Trigonal Ba2FeIrO6 from first principles

The starting structure is that of Ba2RuInO6 (P-3m1), with In replaced by Fe, and Ru replaced by Ir.

Method
VASP relaxed the atoms and the lattice in PBE+U, with PBE PAW potentials (O, Fe_pv, Ba_sv_GW, Ir), a 520 eV cutoff, Gaussian smearing of 0.05 eV, U = 5.3 eV on Fe d and 5×5×2 k-points along the computed cell's own vectors. r2SCAN was run once at that geometry, with no U, from the same starting spins. The spins are collinear and spin–orbit coupling is left out, so no moment has an orbital part. An atom's moment is the part within a sphere round it, so the atoms' moments needn't add up to the cell's. In a test, such moments on V to Ni lay typically 0.2 to 0.4 μB from measured ordered moments. In a test, a search of spin orders like the one below ended with antiparallel spins for three in four known antiferromagnets, and with parallel ones for seven in eight ferromagnets.

Computing times, on virtual CPUs of a shared Intel Xeon server
Method | k-points | Work | Runs | Total CPU time
PBE+U (VASP) | 5×5×2 | 1 cell of 30 atoms, relaxed | 7 | 16 h
r2SCAN (VASP) | 5×5×2 | 1 cell of 30 atoms, fixed geometry | 1 | 2.7 h
A total includes any relaxation, mostly from another method's geometry, and further runs for band edges, spin states, other properties or references, whose cells and meshes can differ.

In a metal, r2SCAN tends to overstate moments. The PBE+U formation energy is against the pure elements, each relaxed by the same method but with no U on Fe. It includes the fitted corrections of Wang et al. (2021) that the Materials Project uses: −0.687 eV for each O and −2.256 eV for each Fe. In a test on known compounds, such values lay typically 0.05 eV per atom from measured enthalpies, and over 0.18 in one case of ten. It doesn't show whether the crystal is stable against other compounds.

Structure
The crystal is trigonal, P-3m1 (No. 164), with a = 5.793 Å, c = 14.239 Å. These and the sites are of the conventional cell, and the computed one has 30 atoms.

Element | Site | Position | Spin moment in PBE+U (μB) | Spin moment in r2SCAN (μB)
O | 6i | 0.3274, 0.1637, 0.4198 | 0.19 | 0.22
O | 6i | 0.3362, 0.1681, 0.0808 | −0.24 | −0.27
O | 6i | 0.5141, 0.0282, 0.2472 | −0.01 | −0.02
Fe | 2d | 2/3, 1/3, 0.3489 | 4.18 | 3.93
Fe | 1a | 0, 0, 0 | −4.20 | −3.98
Ba | 2d | 1/3, 2/3, 0.0916 | 0.00 | 0.00
Ba | 2c | 0, 0, 0.2498 | 0.00 | 0.00
Ba | 2d | 1/3, 2/3, 0.4054 | 0.00 | 0.00
Ir | 2d | 2/3, 1/3, 0.1577 | −1.12 | −1.25
Ir | 1b | 0, 0, 1/2 | 1.09 | 1.21

Results
Net spin moment of the 30-atom cell: PBE+U gives 2.53 μB, r2SCAN gives 2.23 μB
Formation energy: PBE+U gives −2.218 eV/atom
Volume: PBE+U gives 13.79 Å³ per atom

In PBE+U the state given has antiparallel spins that don't cancel, and no gap or one of under 0.1 eV. Its spins started with sizes of 5 μB on Fe and 1 μB on some of the Ir. The crystal was first relaxed from a start with parallel spins, and two other patterns of signs were then tried at that geometry. The lower lay 46 meV per atom of Fe or Ir below the first state, so it was relaxed in its turn and is the one given. The first had parallel spins, with a net moment of 16.36 μB for this cell. An order that wasn't tried may lie lower. The relaxation kept the symmetry of the atoms and their starting spins. Any distortions of under 0.02 Å were then averaged out.